Computed properties of Ni6InSn (P-6m2)

The starting structure is a calculated one from the Alexandria database (agm003771831).

Method
The geometry is from r2SCAN (500 eV cutoff) under symmetry constraints. Values from the hybrid HSE06 and PBEsol follow a separate relaxation.

Computing times, on virtual CPUs of a shared AMD EPYC server
Method | k-points | One run
r2SCAN | 9×9×9 | 95 s on 1 CPU
PBEsol | 9×9×9 | 64 s on 1 CPU
r2SCAN+SOC | 9×9×9 | 2 min on 2 CPUs
HSE06 | 7×7×7 | 90 s on 6 CPUs
One run is the wall time to compute the 8-atom cell from scratch, at fixed geometry with those k-points, plus any analysis of its bands, orbitals and charges, which differs between methods.

The properties listed below are for a state with no moment on Ni. The resistivity is only the part that phonons cause in a perfect, ordered crystal, by the Boltzmann equation with harmonic phonons and no thermal expansion. In tests, half of 74 compounds measured 1.1 to 2 times r2SCAN's value, or 1.2 to 2.1 times PBEsol's, in part from their defects. A quarter measured more, carbides often several times as much, and a few about a third less than was computed. The mean over directions is the inverse of the mean conductivity, and is near a polycrystal's value. HSE06 tends to make a metal's bands too wide and its moments too large, so a GGA is often nearer to measurement. The density of states is a broadened average over interpolated bands, and can be 20% or more from the value at the Fermi level itself.

Structure
The crystal is hexagonal, P-6m2 (No. 187), with a = 5.263 Å, c = 4.189 Å. Its sites are Ni 3j (0.1752, 0.3503, 0), 3k (0.0183, 0.5091, 1/2); In 1e (2/3, 1/3, 0); Sn 1b (0, 0, 1/2).

Stability
At 0 K, r2SCAN finds no imaginary vibration in a supercell of 96 atoms.

Properties
Property | r2SCAN | HSE06 | PBEsol
Formation energy (eV/atom) | −0.093 | −0.097 | −0.163
Volume per atom (Å³) | 12.56 | 12.54 | 12.44
Resistivity from phonons at 300 K (mean over directions), in μΩ cm | 18.99 | n/a | 16.53
Bulk modulus (GPa) | n/a | n/a | 184
Density of states at E_F (states/eV per atom) | 1.03 | 0.38 | 1.06
Shear modulus (GPa) | n/a | n/a | 71

It has no band gap in r2SCAN, and the states at the Fermi level are mainly Ni d. It has none in HSE06 either.